Relaxed structures: NbNi4

In NbNi4, every Nb atom was replaced by Ti or Ta. Each began in the structure of NbNi4, and the atoms and the lattice relaxed within its symmetry.

NbNi4 (R-3m), spin-polarized, relaxed in BEEF-vdW (VASP):
{"group": "R-3m", "cell": {"a": 2.644, "c": 31.455}, "sites": [["Nb", "3a", 0, 0, 0], ["Ni", "6c", 0, 0, 0.1979], ["Ni", "6c", 0, 0, 0.4052]]}

NbNi4 (R-3m), spin-polarized, relaxed in r2SCAN+rVV10 (our DFT code):
{"group": "R-3m", "cell": {"a": 2.592, "c": 31.092}, "sites": [["Nb", "3a", 0, 0, 0], ["Ni", "6c", 0, 0, 0.1976], ["Ni", "6c", 0, 0, 0.4064]]}

TiNi4 (R-3m), spin-polarized, relaxed in PBEsol (our DFT code):
{"group": "R-3m", "cell": {"a": 2.526, "c": 30.728}, "sites": [["Ni", "6c", 0, 0, 0.1985], ["Ni", "6c", 0, 0, 0.4032], ["Ti", "3a", 0, 0, 0]]}

TiNi4 (R-3m), spin-polarized, relaxed in BEEF-vdW (VASP):
{"group": "R-3m", "cell": {"a": 2.587, "c": 31.183}, "sites": [["Ni", "6c", 0, 0, 0.1986], ["Ni", "6c", 0, 0, 0.4026], ["Ti", "3a", 0, 0, 0]]}

TaNi4 (R-3m), spin-polarized, relaxed in PBEsol (our DFT code):
{"group": "R-3m", "cell": {"a": 2.618, "c": 30.589}, "sites": [["Ni", "6c", 0, 0, 0.1978], ["Ni", "6c", 0, 0, 0.4051], ["Ta", "3a", 0, 0, 0]]}

TaNi4 (R-3m), spin-polarized, relaxed in BEEF-vdW (VASP):
{"group": "R-3m", "cell": {"a": 2.679, "c": 31.096}, "sites": [["Ni", "6c", 0, 0, 0.1979], ["Ni", "6c", 0, 0, 0.4047], ["Ta", "3a", 0, 0, 0]]}

TaNi4 (R-3m), spin-polarized, relaxed in r2SCAN+rVV10 (our DFT code):
{"group": "R-3m", "cell": {"a": 2.62, "c": 30.697}, "sites": [["Ni", "6c", 0, 0, 0.1977], ["Ni", "6c", 0, 0, 0.4057], ["Ta", "3a", 0, 0, 0]]}

TaNi4 (R-3m), spin-polarized, relaxed in HSE06 (our DFT code) (doubtful):
{"group": "R-3m", "cell": {"a": 2.665, "c": 31.671}, "sites": [["Ni", "6c", 0, 0, 0.2002], ["Ni", "6c", 0, 0, 0.4043], ["Ta", "3a", 0, 0, 0]]}
